CoAuCu2Zn4 (Pmmm)

The starting structure is that of NiCuZn2 (P4/mmm), with Ni replaced by equal parts of Co and Au in one ordered arrangement.

Structure relaxed by PBEsol in the program VASP. Relaxed separately: the machine-learned potential SevenNet-l3i5.

Computing times, on virtual CPUs of a shared server
Method | k-points | One run
PBEsol (VASP) | 11×7×7 | 1.7 min on 8 CPUs
TPSS (VASP) | 11×7×7 | 4.9 min on 16 CPUs
SevenNet-l3i5 | n/a | under 1 s on 1 CPU
One run is the wall time to compute the 8-atom cell from scratch, at fixed geometry with those k-points, plus any analysis of its bands, orbitals and charges, which differs between methods.

The density of states is a broadened average over interpolated bands, and can be 20% or more from the value at the Fermi level itself. The properties listed below are for a state with no moment on Co.

The crystal is orthorhombic (Pmmm). Its primitive cell in extended XYZ format, in Å:
8
Lattice="3.5077 0 0 0 5.4529 0 0 0 5.3793" pbc="T T T"
Co 0 0 2.69
Cu 0 0 0
Cu 0 2.726 0
Zn 1.754 1.274 1.33
Zn 1.754 1.274 4.05
Zn 1.754 4.179 1.33
Zn 1.754 4.179 4.05
Au 0 2.726 2.69

At 0 K, SevenNet-l3i5 finds no imaginary vibration in a supercell of 64 atoms.

Property | Method and value
Formation energy (eV/atom) | PBEsol gives −0.097, SevenNet-l3i5 gives −0.099
Volume per atom (Å³) | PBEsol gives 12.86, SevenNet-l3i5 gives 13.70
Bulk modulus (GPa) | SevenNet-l3i5 gives 129
Density of states at E_F (states/eV per atom) | PBEsol gives 0.45

It has no band gap in PBEsol. Local-orbital PBEsol in the program SIESTA has no result, as it relaxes the parent to another structure.